Relaxed structures: AgInTe2

The crystal structure of AgInTe2 was changed from I-42d to R-3m, P4/mmm or P-4m2. The composition was held, and the atoms and the lattice relaxed within each structure's symmetry.

AgInTe2 (I-42d), relaxed in r2SCAN+D4 (VASP):
{"group": "I-42d", "cell": {"a": 6.487, "c": 12.777}, "sites": [["Ag", "4a", 0, 0, 0], ["In", "4b", 0, 0, 0.5], ["Te", "8d", 0.246, 0.25, 0.125]]}

AgInTe2 (R-3m), relaxed in r2SCAN (VASP):
{"group": "R-3m", "cell": {"a": 4.255, "c": 20.832}, "sites": [["Ag", "3a", 0, 0, 0], ["In", "3b", 0, 0, 0.5], ["Te", "6c", 0, 0, 0.2514]]}

AgInTe2 (R-3m), relaxed in r2SCAN+D4 (VASP):
{"group": "R-3m", "cell": {"a": 4.235, "c": 20.716}, "sites": [["Ag", "3a", 0, 0, 0], ["In", "3b", 0, 0, 0.5], ["Te", "6c", 0, 0, 0.2515]]}

AgInTe2 (P4/mmm), unstable to distortion according to a learned potential, relaxed in r2SCAN (VASP):
{"group": "P4/mmm", "cell": {"a": 4.274, "c": 5.969}, "sites": [["Ag", "1a", 0, 0, 0], ["In", "1d", 0.5, 0.5, 0.5], ["Te", "1b", 0, 0, 0.5], ["Te", "1c", 0.5, 0.5, 0]]}

AgInTe2 (P4/mmm), unstable to distortion according to a learned potential, relaxed in PBEsol (VASP):
{"group": "P4/mmm", "cell": {"a": 4.213, "c": 5.9}, "sites": [["Ag", "1a", 0, 0, 0], ["In", "1d", 0.5, 0.5, 0.5], ["Te", "1b", 0, 0, 0.5], ["Te", "1c", 0.5, 0.5, 0]]}

AgInTe2 (P4/mmm), unstable to distortion according to a learned potential, relaxed in r2SCAN+D4 (VASP):
{"group": "P4/mmm", "cell": {"a": 4.253, "c": 5.939}, "sites": [["Ag", "1a", 0, 0, 0], ["In", "1d", 0.5, 0.5, 0.5], ["Te", "1b", 0, 0, 0.5], ["Te", "1c", 0.5, 0.5, 0]]}
